Relaxed structures: VNbC2

One point defect at a time was put into VNbC2: V vacancy; Nb vacancy. The perfect cell has 36 atoms. Its lattice was held, and the atoms relaxed.

A neutral V vacancy in VNbC2 (P-6m2), 36-atom cell, spin-polarized, relaxed in PBEsol (VASP):
{"group": "R3m", "cell": {"a": 8.799, "c": 16.472}, "sites": [["C", "9b", 0.0819, 0.5409, 0.8597], ["C", "9b", 0.083, 0.5415, 0.698], ["C", "9b", 0.1092, 0.2185, 0.8568], ["C", "9b", 0.1095, 0.219, 0.5193], ["C", "9b", 0.1097, 0.2194, 0.3643], ["C", "9b", 0.1097, 0.2194, 0.7025], ["Nb", "3a", 0, 0, 0.2711], ["Nb", "3a", 0, 0, 0.6128], ["Nb", "3a", 0, 0, 0.9514], ["Nb", "18c", 0.005, 0.3357, 0.6107], ["V", "3a", 0, 0, 0.442], ["V", "3a", 0, 0, 0.7813], ["V", "18c", 0.0074, 0.3351, 0.1107]]}

A neutral Nb vacancy in VNbC2 (P-6m2), 36-atom cell, spin-polarized, relaxed in PBEsol (VASP):
{"group": "R3m", "cell": {"a": 8.799, "c": 16.472}, "sites": [["C", "9b", 0.0953, 0.5476, 0.851], ["C", "9b", 0.0974, 0.5487, 0.0374], ["C", "9b", 0.1041, 0.5521, 0.1888], ["C", "9b", 0.1085, 0.5542, 0.3634], ["C", "9b", 0.1091, 0.2182, 0.8571], ["C", "9b", 0.111, 0.222, 0.0351], ["Nb", "3a", 0, 0, 0.6067], ["Nb", "3a", 0, 0, 0.9504], ["Nb", "18c", 0.0039, 0.3419, 0.9444], ["V", "3a", 0, 0, 0.1258], ["V", "3a", 0, 0, 0.4288], ["V", "3a", 0, 0, 0.7796], ["V", "18c", 0.0019, 0.3374, 0.4444]]}
